Trigonal RbMoSO6 from first principles

This crystal was derived from RbMoTeO6 (P312) by replacing Te by S.

Method
Our DFT code relaxed the cell in r2SCAN, with our DFT code's soft PAW datasets, plane waves to 500 eV, Gaussian smearing of 0.1 eV. That geometry also served for the hybrid HSE06 (our DFT code). A copy was also relaxed with PBEsol (our DFT code).

Computing times, on virtual CPUs of a shared AMD EPYC server
Method | k-points | One run
r2SCAN (our DFT code) | 7×7×5 | 70 s on 1 CPU
r2SCAN (VASP) | 7×7×5 | not given
PBEsol (our DFT code) | 7×7×5 | 60 s on 1 CPU
r2SCAN-L (VASP) | 7×7×5 | not given
HSE06 (our DFT code) | 7×7×5 | 88 s on 6 CPUs
PBEsol+DMFT (w2dynamics) | 8×8×6 | not given
One run is the wall time to compute the 9-atom cell from scratch, at fixed geometry with those k-points, plus any analysis of its bands, orbitals and charges, which differs between methods. DMFT's k-points and times are for primitive cells, which can have fewer atoms, and one run covers its bands and all the iterations of its loop.

The formation energy's elemental references include the S8 molecule. The density of states is a broadened average over interpolated bands, and can be 20% or more from the value at the Fermi level itself. The spins were started parallel, and another order may lie lower.

Structure
The crystal is trigonal (P312). Its primitive cell in JSON:
{"lattice_angstrom": [[0.0, 4.2826, 2.4726], [0.0, -4.2826, 2.4726], [6.2345, 0.0, 0.0]], "species": ["O", "O", "O", "O", "O", "O", "Rb", "Mo", "S"], "fractional": [[0.4134, 0.0414, 0.6588], [0.9586, 0.3719, 0.6588], [0.6281, 0.5866, 0.6588], [0.9586, 0.5866, 0.3412], [0.6281, 0.0414, 0.3412], [0.4134, 0.3719, 0.3412], [0.0, 0.0, 0.0], [0.3333, 0.6667, 0.5], [0.6667, 0.3333, 0.5]]}

Properties
Property | r2SCAN | HSE06 | PBEsol
Band gap (eV) | 0.54 | 1.80 | 0.00
Formation energy (eV/atom) | −1.541 | n/a | n/a
Spin moment per atom (μB) | 0.11 | 0.11 | 0.02
Volume per atom (Å³) | 14.67 | n/a | n/a
Density of states at E_F (states/eV per atom) | n/a | n/a | 0.26

In r2SCAN the valence edge is mainly Mo d and O p; the conduction edge is mainly Mo d. Dynamical mean-field theory (PBEsol+DMFT in w2dynamics; U = 3.7 eV and J = 0.53 eV on Mo d; a static U of 8 eV on O p and 3 eV on S p) describes the paramagnet at 600 K. Such results depend on U and J, and a gap is typically 0.6 eV off. The paramagnet is an insulator, whose states are 72% Mo d just below the gap and 70% just above. It has a gap of about 0.4 eV and unscreened d moments of up to 0.9 μB.

Stability
At 0 K, PBEsol finds no imaginary vibration at the zone centre.